Relaxed structures: Ti3CuAl2

Films of Ti3CuAl2 with (001) faces were cut to different thicknesses. Each has the bulk's composition, and bare surfaces. Indices refer to the conventional cell of the ordered crystal (P2/m). On the tetragonal axes of the simpler crystal in which Al and Cu aren't told apart, (001) is of the type {101}. The in-plane lattice was held at the bulk's, and all atoms relaxed.

The (001) surface of Ti3CuAl2 (P2/m), 6.8 Å film, spin-polarized, relaxed in PBE (Quantum ESPRESSO):
6
Lattice="4.8237 0 0 0 2.86 0 0 0 17.5036" pbc="T T F"
Al 0.908 0 6.441
Ti 3.3 1.43 6.689
Cu 2.349 0 8.752
Ti 4.761 1.43 8.752
Ti 1.397 1.43 10.815
Al 3.79 0 11.063

The (001) surface of Ti3CuAl2 (P2/m), 13.6 Å film, spin-polarized, relaxed in PBE (Quantum ESPRESSO):
12
Lattice="4.8237 0 0 0 2.86 0 0 0 24.2879" pbc="T T F"
Al 0.843 0 6.409
Ti 3.21 1.43 6.646
Ti 4.807 1.43 8.732
Cu 2.376 0 8.766
Al 3.889 0 10.961
Ti 1.473 1.43 11.027
Al 0.682 0 13.326
Ti 3.098 1.43 13.261
Cu 2.195 0 15.521
Ti 4.588 1.43 15.555
Ti 1.361 1.43 17.642
Al 3.728 0 17.879

The (001) surface of Ti3CuAl2 (P2/m), 20.4 Å film, spin-polarized, relaxed in PBE (Quantum ESPRESSO):
18
Lattice="4.8237 0 0 0 2.86 0 0 0 31.0721" pbc="T T F"
Al 0.883 0 6.423
Ti 3.251 1.43 6.648
Ti 0.003 1.43 8.739
Cu 2.398 0 8.768
Al 3.905 0 10.971
Ti 1.493 1.43 11.015
Al 0.701 0 13.317
Ti 3.105 1.43 13.279
Cu 2.222 0 15.536
Ti 4.634 1.43 15.536
Al 3.744 0 17.755
Ti 1.34 1.43 17.793
Al 0.54 0 20.101
Ti 2.952 1.43 20.057
Cu 2.047 0 22.304
Ti 4.442 1.43 22.333
Ti 1.194 1.43 24.424
Al 3.562 0 24.649
